Relaxed structures: Hf3CN2

One point defect at a time was put into Hf3CN2: C vacancy; Hf vacancy (site 1 of 2); Hf vacancy (site 2 of 2). The perfect cell has 30 atoms. Its lattice was held, and the atoms relaxed.

A neutral C vacancy in Hf3CN2 (C2/m), 30-atom cell, relaxed in r2SCAN:
{"group": "C2/m", "cell": {"a": 10.707, "b": 9.701, "c": 7.906, "beta": 119.62}, "sites": [["C", "4i", 0.1003, 0, 0.9014], ["C", "4i", 0.1997, 0.5, 0.3013], ["Hf", "2b", 0, 0.5, 0], ["Hf", "4g", 0, 0.1665, 0], ["Hf", "4i", 0.0984, 0, 0.3996], ["Hf", "4i", 0.2045, 0.5, 0.8046], ["Hf", "8j", 0.1019, 0.3301, 0.3949], ["Hf", "8j", 0.2024, 0.1636, 0.8013], ["N", "4h", 0, 0.1673, 0.5], ["N", "8j", 0.1008, 0.3343, 0.8991], ["N", "8j", 0.201, 0.166, 0.3019]]}

A neutral C vacancy in Hf3CN2 (C2/m), 30-atom cell, relaxed in PBEsol:
{"group": "C2/m", "cell": {"a": 10.648, "b": 9.641, "c": 7.86, "beta": 119.61}, "sites": [["C", "4i", 0.1005, 0, 0.9015], ["C", "4i", 0.1994, 0.5, 0.3013], ["Hf", "2b", 0, 0.5, 0], ["Hf", "4g", 0, 0.1672, 0], ["Hf", "4i", 0.0984, 0, 0.3995], ["Hf", "4i", 0.2052, 0.5, 0.8056], ["Hf", "8j", 0.1022, 0.3291, 0.3949], ["Hf", "8j", 0.202, 0.1646, 0.8011], ["N", "4h", 0, 0.1678, 0.5], ["N", "8j", 0.1006, 0.3348, 0.8986], ["N", "8j", 0.2012, 0.166, 0.3021]]}

A neutral Hf vacancy (site 1 of 2) in Hf3CN2 (C2/m), 30-atom cell, relaxed in r2SCAN:
{"group": "C2/m", "cell": {"a": 10.707, "b": 9.701, "c": 7.906, "beta": 119.62}, "sites": [["C", "2c", 0, 0, 0.5], ["C", "4i", 0.1019, 0.5, 0.9012], ["C", "4i", 0.205, 0, 0.3121], ["Hf", "4g", 0, 0.3295, 0], ["Hf", "4i", 0.0966, 0.5, 0.3955], ["Hf", "4i", 0.1957, 0, 0.8038], ["Hf", "8j", 0.0965, 0.1627, 0.3942], ["Hf", "8j", 0.2101, 0.3397, 0.8055], ["N", "4h", 0, 0.3357, 0.5], ["N", "8j", 0.1052, 0.1751, 0.8931], ["N", "8j", 0.1989, 0.3335, 0.2987]]}

A neutral Hf vacancy (site 1 of 2) in Hf3CN2 (C2/m), 30-atom cell, relaxed in PBEsol:
{"group": "C2/m", "cell": {"a": 10.648, "b": 9.641, "c": 7.86, "beta": 119.61}, "sites": [["C", "2c", 0, 0, 0.5], ["C", "4i", 0.1016, 0.5, 0.901], ["C", "4i", 0.2042, 0, 0.3109], ["Hf", "4g", 0, 0.3289, 0], ["Hf", "4i", 0.0969, 0.5, 0.3957], ["Hf", "4i", 0.196, 0, 0.8036], ["Hf", "8j", 0.0968, 0.1637, 0.3948], ["Hf", "8j", 0.2094, 0.339, 0.8049], ["N", "4h", 0, 0.3355, 0.5], ["N", "8j", 0.1048, 0.1741, 0.8938], ["N", "8j", 0.1993, 0.3337, 0.2989]]}

A neutral Hf vacancy (site 2 of 2) in Hf3CN2 (C2/m), 30-atom cell, relaxed in r2SCAN:
29
Lattice="4.8447 2.2777 -4.8507 4.8447 2.2777 4.8507 6.4602 -4.5566 0" pbc="T T T"
C 8.075 -0.001 -4.847
Hf 9.687 -0.052 -3.259
Hf 6.463 0.051 -3.259
N 9.671 -2.299 -3.247
N 6.478 2.298 -3.247
Hf 8.012 -2.347 -1.64
N 4.851 0.01 -1.594
N 8.075 -0.001 -1.617
N 11.299 -0.011 -1.594
Hf 8.137 2.346 -1.64
Hf 4.845 2.278 -1.529
C 9.629 -2.273 -0.063
C 6.521 2.272 -0.063
C 6.463 -2.29 -0.008
Hf 12.851 -0.056 0.04
Hf 6.452 0.034 0.028
Hf 9.698 -0.035 0.028
Hf 3.299 0.055 0.04
C 9.687 2.289 -0.008
Hf 8.123 -2.289 1.582
N 4.87 -0.136 1.615
N 8.075 -0.001 1.607
N 11.28 0.135 1.615
Hf 8.026 2.288 1.582
Hf 9.691 -0.051 3.234
Hf 6.459 0.049 3.234
N 9.609 -2.274 3.32
N 6.541 2.272 3.32
Hf 4.845 2.278 4.779

A neutral Hf vacancy (site 2 of 2) in Hf3CN2 (C2/m), 30-atom cell, relaxed in PBEsol:
29
Lattice="4.8176 2.2662 -4.8203 4.8176 2.2662 4.8203 6.4228 -4.5309 0" pbc="T T T"
C 8.029 0.001 -4.817
N 9.619 -2.284 -3.228
Hf 9.633 -0.05 -3.229
Hf 6.425 0.052 -3.229
N 6.439 2.286 -3.228
Hf 7.972 -2.328 -1.634
N 4.822 0.007 -1.587
N 8.029 0.001 -1.607
N 11.236 -0.006 -1.587
Hf 8.086 2.329 -1.634
Hf 4.818 2.266 -1.535
C 9.581 -2.26 -0.056
C 6.477 2.261 -0.056
C 6.425 -2.274 -0.007
Hf 3.28 0.049 0.04
Hf 6.416 0.032 0.026
Hf 9.642 -0.031 0.026
Hf 12.778 -0.048 0.04
C 9.633 2.276 -0.007
Hf 8.075 -2.275 1.582
N 4.841 -0.122 1.607
N 8.029 0.001 1.598
N 11.217 0.123 1.607
Hf 7.983 2.276 1.582
Hf 6.42 0.047 3.207
Hf 9.638 -0.046 3.207
N 9.563 -2.26 3.293
N 6.495 2.261 3.293
Hf 4.818 2.266 4.752
